Relaxed structures: AuSn2

Films of AuSn2 with (100) faces were cut to different thicknesses. Each has the bulk's composition, and bare surfaces. The in-plane lattice was held at the bulk's, and all atoms relaxed.

The (100) surface of AuSn2 (Pbca), 3.5 Å film, relaxed in PBE (VASP):
12
Lattice="7.1591 0 0 0 12.1089 0 0 0 15.074" pbc="T T F"
Sn 5.8 0.474 6.406
Sn 4.938 6.528 6.406
Sn 4.223 3.82 7.29
Sn 6.516 9.875 7.29
Au 3.259 1.329 7.387
Au 0.32 7.383 7.387
Au 6.839 4.726 7.687
Au 3.9 10.78 7.687
Sn 0.644 2.234 7.784
Sn 2.936 8.289 7.784
Sn 2.221 5.581 8.669
Sn 1.359 11.635 8.669

The (100) surface of AuSn2 (Pbca), 7.1 Å film, relaxed in PBE (VASP):
24
Lattice="7.1591 0 0 0 12.1089 0 0 0 18.5991" pbc="T T F"
Sn 5.542 0.9 6.669
Sn 4.043 3.758 6.724
Sn 5.197 6.954 6.669
Sn 6.696 9.813 6.724
Au 6.433 4.695 7.702
Au 4.306 10.75 7.702
Au 3.077 1.407 7.863
Au 0.502 7.461 7.863
Sn 0.467 2.258 8.262
Sn 1.969 5.145 8.296
Sn 3.113 8.313 8.262
Sn 1.611 11.2 8.296
Sn 4.046 2.258 10.337
Sn 5.548 5.145 10.303
Sn 6.692 8.313 10.337
Sn 5.19 11.2 10.303
Au 6.657 1.407 10.736
Au 4.082 7.461 10.736
Au 2.854 4.695 10.897
Au 0.726 10.75 10.897
Sn 1.963 0.9 11.93
Sn 0.463 3.758 11.875
Sn 1.617 6.954 11.93
Sn 3.116 9.813 11.875

The (100) surface of AuSn2 (Pbca), 10.6 Å film, relaxed in PBE (VASP):
36
Lattice="7.1591 0 0 0 12.1089 0 0 0 22.1241" pbc="T T F"
Sn 4.229 2.845 6.542
Sn 6.509 8.9 6.542
Sn 5.142 5.995 6.757
Sn 5.596 12.05 6.757
Au 6.487 3.831 8.019
Au 4.252 9.885 8.019
Au 3.155 0.614 8.155
Sn 2.099 4.315 8.23
Au 0.424 6.668 8.155
Sn 1.48 10.369 8.23
Sn 0.467 1.316 8.53
Sn 3.113 7.371 8.53
Sn 4.493 2.511 9.773
Sn 6.246 8.566 9.773
Sn 5.895 5.378 10.468
Sn 4.843 11.433 10.468
Au 3.082 4.632 10.916
Au 0.498 10.686 10.916
Au 6.661 1.423 11.208
Au 4.077 7.477 11.208
Sn 2.316 0.676 11.656
Sn 1.264 6.73 11.656
Sn 0.914 3.543 12.351
Sn 2.666 9.598 12.351
Sn 4.046 4.738 13.595
Sn 6.692 10.793 13.595
Sn 5.679 1.74 13.894
Sn 5.06 7.794 13.894
Au 6.735 5.441 13.969
Au 4.004 11.495 13.969
Au 2.907 2.224 14.105
Au 0.673 8.278 14.105
Sn 1.563 0.059 15.368
Sn 2.017 6.114 15.368
Sn 0.65 3.209 15.582
Sn 2.93 9.264 15.582
